Relaxed structures: TaWS2Se2

One point defect at a time was put into TaWS2Se2: Ta vacancy; S interstitial. The perfect cell has 24 atoms. Its lattice was held, and the atoms relaxed.

A neutral S interstitial in TaWS2Se2 (P3m1), 24-atom cell, relaxed in r2SCAN+rVV10:
25
Lattice="6.6222 0 0 -3.3111 5.735 0 0 0 12.7143" pbc="T T T"
Se 1.589 2.902 0.351
Se 3.23 0.029 1.86
Se 6.571 0.029 1.86
Se 4.9 2.922 1.86
S 1.589 2.905 2.415
Ta 4.9 0.993 3.544
Ta 1.589 0.865 3.696
Ta -0.178 3.925 3.696
Ta 3.356 3.925 3.696
S 1.589 2.905 5.124
S 3.303 0.071 5.175
S 6.498 0.071 5.175
S 4.9 2.837 5.176
S 1.589 1.006 7.817
S 4.9 0.995 7.807
S -0.056 3.857 7.817
S 3.235 3.857 7.817
W 3.252 0.043 9.289
W 6.549 0.043 9.289
W 1.589 2.907 9.326
W 4.9 2.899 9.289
Se 1.589 0.939 10.943
Se -0.114 3.89 10.943
Se 3.293 3.89 10.943
Se 4.9 0.995 10.989

A neutral S interstitial in TaWS2Se2 (P3m1), 24-atom cell, relaxed in rVV10:
25
Lattice="6.7139 0 0 -3.3569 5.8144 0 0 0 12.7358" pbc="T T T"
Se 1.611 2.944 0.334
Se 3.273 0.029 1.823
Se 6.663 0.029 1.823
Se 4.968 2.965 1.823
S 1.611 2.946 2.43
Ta 4.968 1.007 3.533
Ta 1.611 0.872 3.702
Ta -0.184 3.982 3.702
Ta 3.407 3.982 3.702
S 3.352 0.074 5.192
S 6.585 0.074 5.192
S 1.611 2.946 5.152
S 4.968 2.874 5.192
S 1.611 1.021 7.821
S 4.968 1.008 7.808
S -0.056 3.909 7.821
S 3.279 3.909 7.821
W 3.298 0.044 9.307
W 6.638 0.044 9.307
W 1.611 2.946 9.349
W 4.968 2.937 9.307
Se 1.611 0.942 10.992
Se 4.968 1.008 11.044
Se -0.124 3.949 10.992
Se 3.347 3.949 10.992
